Na4FeNi3O8 (C2/m)

The starting structure is that of Li4CoNi3O8 (C2/m), with Co replaced by Fe, and Li replaced by Na.

VASP relaxed the atoms and the lattice in PBE+U, with PBE PAW potentials (O, Na_pv, Fe_pv, Ni_pv), a 520 eV cutoff, Gaussian smearing of 0.05 eV, U = 5.3 eV on Fe d, U = 6.2 eV on Ni d and 5×5×5 k-points along the computed cell's own vectors. r2SCAN was run once at that geometry, with no U, from the same starting spins. The spins are collinear and spin–orbit coupling is left out, so no moment has an orbital part. An atom's moment is the part within a sphere round it, so the atoms' moments needn't add up to the cell's. In a test, such moments on V to Ni lay typically 0.2 to 0.4 μB from measured ordered moments. In a test, a search of spin orders like the one below ended with antiparallel spins for three in four known antiferromagnets, and with parallel ones for seven in eight ferromagnets.

Computing times, on virtual CPUs of a shared Intel Xeon server
Method | k-points | Work | Runs | Total CPU time
PBE+U (VASP) | 5×5×5 | 1 cell of 16 atoms, relaxed | 10 | 5 h
r2SCAN (VASP) | 5×5×5 | 1 cell of 16 atoms, fixed geometry | 1 | 50 min
A total includes any relaxation, mostly from another method's geometry, and further runs for band edges, spin states, other properties or references, whose cells and meshes can differ.

In a metal, r2SCAN tends to overstate moments. The PBE+U formation energy is against the pure elements, each relaxed by the same method but with no U on Fe or Ni. It includes the fitted corrections of Wang et al. (2021) that the Materials Project uses: −0.687 eV for each O, −2.256 eV for each Fe and −2.541 eV for each Ni. In a test on known compounds, such values lay typically 0.05 eV per atom from measured enthalpies, and over 0.18 in one case of ten. It doesn't show whether the crystal is stable against other compounds.

Property | Method and value
Net spin moment of the 16-atom cell | PBE+U gives 8.00 μB, r2SCAN gives 8.00 μB
Formation energy | PBE+U gives −1.457 eV/atom
Volume | PBE+U gives 10.51 Å³ per atom

In PBE+U the state given has parallel spins, and no gap or one of under 0.1 eV. Its spins started with sizes of 5 μB on Fe and 1 μB on Ni. The crystal was first relaxed from a start with parallel spins, and two other patterns of signs were then tried at that geometry. The first state is the one given. The nearest other had antiparallel spins that don't cancel, with a net moment of 2.34 μB for this cell, and lay 6 meV per atom of Fe or Ni above it. So small a difference leaves the true order open. The relaxation kept the symmetry of the atoms and their starting spins. Any distortions of under 0.02 Å were then averaged out.

The crystal is monoclinic, C2/m (No. 12), with a = 10.326 Å, b = 6.100 Å, c = 6.416 Å, β = 123.7°. These and the sites are of the conventional cell, and the computed one has 16 atoms.

Element | Site | Position | Spin moment in PBE+U (μB) | Spin moment in r2SCAN (μB)
O | 8j | 0.4772, 0.2550, 0.1972 | −0.03 | 0.10
O | 4i | 0.2236, 0, 0.2127 | 0.05 | 0.19
O | 4i | 0.7379, 0, 0.1838 | −0.16 | −0.01
Na | 2d | 0, 1/2, 1/2 | 0.01 | 0.01
Na | 4f | 1/4, 1/4, 1/2 | 0.00 | 0.00
Na | 2c | 0, 0, 1/2 | 0.01 | 0.01
Fe | 2a | 0, 0, 0 | 4.00 | 3.65
Ni | 2b | 0, 1/2, 0 | 1.71 | 1.51
Ni | 4e | 1/4, 1/4, 0 | 1.31 | 0.95